Relaxed structures: Hf4TiC5

Films of Hf4TiC5 with (100) faces were cut to different thicknesses. Each has the bulk's composition, and bare surfaces. Indices refer to the conventional cell of the ordered crystal (I4/m). On the cubic axes of the simpler crystal in which Ti and Hf aren't told apart, (100) is of the type {310}. The in-plane lattice was held at the bulk's, and all atoms relaxed.

The (100) surface of Hf4TiC5 (I4/m), 3.6 Å film, relaxed in r2SCAN:
10
Lattice="7.2485 0 0 0 4.5917 0 0 0 15.9517" pbc="T T F"
C 0 0 6.369
Hf 0 2.296 6.428
Hf 1.519 0 7.976
C 3.624 0 7.976
Hf 5.73 0 7.976
C 1.528 2.296 7.976
Ti 3.624 2.296 7.976
C 5.72 2.296 7.976
Hf 0 2.296 9.524
C 0 0 9.583

The (100) surface of Hf4TiC5 (I4/m), 3.6 Å film, relaxed in PBEsol:
10
Lattice="7.1954 0 0 0 4.5583 0 0 0 15.9517" pbc="T T F"
C 0 0 6.375
Hf 0 2.279 6.437
Hf 1.505 0 7.976
C 3.598 0 7.976
Hf 5.69 0 7.976
C 1.52 2.279 7.976
Ti 3.598 2.279 7.976
C 5.675 2.279 7.976
Hf 0 2.279 9.515
C 0 0 9.577

The (100) surface of Hf4TiC5 (I4/m), 7.2 Å film, relaxed in r2SCAN:
20
Lattice="7.2485 0 0 0 4.5917 0 0 0 19.549" pbc="T T F"
C 6.749 0 6.507
Hf 6.767 2.296 6.531
C 1.556 2.296 7.25
Hf 1.548 0 7.301
C 3.585 0 8.069
Ti 3.547 2.296 8.175
Hf 5.763 0 8.509
C 5.763 2.296 8.486
C 0.705 0 9.427
Hf 0.696 2.296 9.403
Hf 2.928 0 10.146
C 2.92 2.296 10.122
Hf 5.11 2.296 11.04
C 5.11 0 11.063
Ti 0.077 0 11.374
C 0.039 2.296 11.48
Hf 2.077 2.296 12.248
C 2.068 0 12.299
Hf 4.106 0 13.018
C 4.124 2.296 13.042

The (100) surface of Hf4TiC5 (I4/m), 7.2 Å film, relaxed in PBEsol:
20
Lattice="7.1954 0 0 0 4.5583 0 0 0 19.549" pbc="T T F"
C 6.681 0 6.537
Hf 6.682 2.279 6.577
Hf 1.52 0 7.319
C 1.531 2.279 7.265
C 3.555 0 8.06
Ti 3.517 2.279 8.176
C 5.711 2.279 8.535
Hf 5.719 0 8.562
C 0.701 0 9.429
Hf 0.697 2.279 9.409
Hf 2.9 0 10.14
C 2.897 2.279 10.12
C 5.082 0 11.014
Hf 5.074 2.279 10.987
Ti 0.081 0 11.373
C 0.043 2.279 11.489
Hf 2.077 2.279 12.23
C 2.067 0 12.284
Hf 4.111 0 12.972
C 4.112 2.279 13.012

The (100) surface of Hf4TiC5 (I4/m), 10.8 Å film, relaxed in r2SCAN:
30
Lattice="7.2485 0 0 0 4.5917 0 0 0 23.1462" pbc="T T F"
C 6.727 0 6.492
Hf 6.738 2.296 6.539
Hf 1.499 0 7.345
C 1.518 2.296 7.267
C 3.568 0 8
Ti 3.507 2.296 8.113
C 5.754 2.296 8.52
Hf 5.751 0 8.551
C 0.706 0 9.436
Hf 0.702 2.296 9.453
C 2.905 2.296 10.105
Hf 2.887 0 10.165
C 5.111 0 10.834
Hf 5.09 2.296 10.821
Ti 0 0 11.573
C 0 2.296 11.573
C 2.137 0 12.312
Hf 2.159 2.296 12.326
Hf 4.361 0 12.981
C 4.344 2.296 13.042
C 6.542 0 13.71
Hf 6.547 2.296 13.693
Hf 1.498 0 14.595
C 1.494 2.296 14.626
Ti 3.742 2.296 15.033
C 3.68 0 15.146
Hf 5.749 0 15.801
C 5.731 2.296 15.879
Hf 0.511 2.296 16.607
C 0.522 0 16.654

The (100) surface of Hf4TiC5 (I4/m), 10.8 Å film, relaxed in PBEsol:
30
Lattice="7.1954 0 0 0 4.5583 0 0 0 23.1462" pbc="T T F"
C 6.672 0 6.525
Hf 6.675 2.279 6.575
C 1.508 2.279 7.284
Hf 1.487 0 7.374
C 3.549 0 8.013
Ti 3.493 2.279 8.135
C 5.709 2.279 8.547
Hf 5.718 0 8.592
C 0.699 0 9.449
Hf 0.7 2.279 9.465
C 2.883 2.279 10.115
Hf 2.867 0 10.175
C 5.076 0 10.839
Hf 5.052 2.279 10.829
Ti 0 0 11.573
C 0 2.279 11.573
C 2.119 0 12.308
Hf 2.144 2.279 12.318
Hf 4.328 0 12.972
C 4.313 2.279 13.032
C 6.497 0 13.697
Hf 6.496 2.279 13.681
Hf 1.477 0 14.554
C 1.487 2.279 14.599
Ti 3.703 2.279 15.011
C 3.647 0 15.134
Hf 5.708 0 15.773
C 5.687 2.279 15.862
C 0.523 0 16.621
Hf 0.521 2.279 16.571

The (100) surface of Hf4TiC5 (I4/m), 14.4 Å film, relaxed in r2SCAN:
40
Lattice="7.2485 0 0 0 4.5917 0 0 0 26.7435" pbc="T T F"
C 6.742 0 6.482
Hf 6.747 2.296 6.53
Hf 1.513 0 7.324
C 1.529 2.296 7.256
C 3.576 0 7.989
Ti 3.517 2.296 8.101
Hf 5.758 0 8.534
C 5.761 2.296 8.494
C 0.707 0 9.428
Hf 0.707 2.296 9.444
Hf 2.91 0 10.143
C 2.916 2.296 10.071
C 5.119 0 10.833
Hf 5.09 2.296 10.844
Ti 7.236 0 11.517
C 7.245 2.296 11.538
C 2.146 0 12.286
Hf 2.168 2.296 12.314
Hf 4.363 0 13.009
C 4.352 2.296 13.015
C 6.521 0 13.729
Hf 6.509 2.296 13.735
Hf 1.456 0 14.43
C 1.478 2.296 14.458
C 3.628 0 15.206
Ti 3.636 2.296 15.227
Hf 5.782 0 15.899
C 5.754 2.296 15.91
Hf 0.715 2.296 16.601
C 0.708 0 16.672
Hf 2.918 0 17.3
C 2.917 2.296 17.316
C 5.111 0 18.249
Hf 5.115 2.296 18.209
Ti 0.107 0 18.643
C 0.048 2.296 18.754
Hf 2.111 2.296 19.419
C 2.096 0 19.488
Hf 4.126 0 20.214
C 4.131 2.296 20.261

The (100) surface of Hf4TiC5 (I4/m), 14.4 Å film, relaxed in PBEsol:
40
Lattice="7.1954 0 0 0 4.5583 0 0 0 26.7435" pbc="T T F"
C 6.681 0 6.532
Hf 6.679 2.279 6.582
C 1.515 2.279 7.288
Hf 1.496 0 7.368
C 3.554 0 8.013
Ti 3.499 2.279 8.135
C 5.714 2.279 8.543
Hf 5.721 0 8.593
C 0.701 0 9.452
Hf 0.701 2.279 9.47
C 2.892 2.279 10.098
Hf 2.884 0 10.166
C 5.083 0 10.849
Hf 5.05 2.279 10.862
Ti 7.184 0 11.545
C 7.192 2.279 11.557
C 2.128 0 12.288
Hf 2.152 2.279 12.317
Hf 4.328 0 13.012
C 4.316 2.279 13.027
C 6.477 0 13.716
Hf 6.465 2.279 13.732
Hf 1.446 0 14.427
C 1.47 2.279 14.456
C 3.601 0 15.186
Ti 3.609 2.279 15.198
Hf 5.743 0 15.882
C 5.71 2.279 15.895
C 0.705 0 16.645
Hf 0.714 2.279 16.577
Hf 2.896 0 17.274
C 2.897 2.279 17.292
C 5.079 0 18.201
Hf 5.072 2.279 18.151
Ti 0.099 0 18.609
C 0.044 2.279 18.73
Hf 2.101 2.279 19.376
C 2.082 0 19.455
Hf 4.114 0 20.162
C 4.112 2.279 20.212
